Computed properties of Mg4GeTeSe4 (I4/m)

Mg4GeTeSe4 was derived from Ca4GeSe5 (I4) by replacing 20% of the Se by Te in an ordered pattern, then replacing Ca by Mg.

The geometry is from r2SCAN (VASP, 500 eV cutoff) under symmetry constraints. Single-point runs followed with the hybrid HSE06 (VASP). Values from PBEsol (VASP) and the machine-learned potential PET-OMat-S follow a separate relaxation.

Computing times, on virtual CPUs of a shared Intel Xeon server
Method | k-points | One run
r2SCAN (VASP) | 7×7×7 | 4.1 min on 8 CPUs
PBEsol (VASP) | 7×7×7 | 4.5 min on 1 CPU
HSE06 (VASP) | 6×6×6 | 22 min on 16 CPUs
PET-OMat-S | n/a | under 1 s on 1 CPU
One run is the wall time to compute the 10-atom cell from scratch, at fixed geometry with those k-points, plus any analysis of its bands, orbitals and charges, which differs between methods. HSE06 (VASP) takes its exact exchange from every second k-point along each axis.

The HSE06 k-mesh misses a band edge, which was reached by a step of 0.10 eV along the r2SCAN bands. Spin-orbit coupling is left out of the properties listed below, though the crystal holds Te.

Property | r2SCAN | HSE06 | PBEsol | PET-OMat-S
Band gap (eV) | 0.83 | 1.18 | 0.60 | n/a
Formation energy (eV/atom) | −1.088 | n/a | −0.963 | −0.936
Volume per atom (Å³) | 21.98 | n/a | 21.64 | 22.42
Bulk modulus (GPa) | n/a | n/a | n/a | 54

In r2SCAN the gap is indirect; the valence edge is mainly Te p and Ge s; the conduction edge is mainly Ge p.

At 0 K, PET-OMat-S finds no imaginary vibration in a supercell of 80 atoms.

Tetragonal, I4/m (No. 87), with a = 8.831 Å, c = 5.638 Å
Mg 8h (0.391, 0.187, 0)
Ge 2a (0, 0, 0)
Te 2b (0, 0, 1/2)
Se 8h (0.103, 0.305, 0)

Mg has 5 Se at 2.67 to 2.82 and 1 Te at 2.93 Å; Ge has 4 Se at 2.84 and 2 Te at 2.82 Å.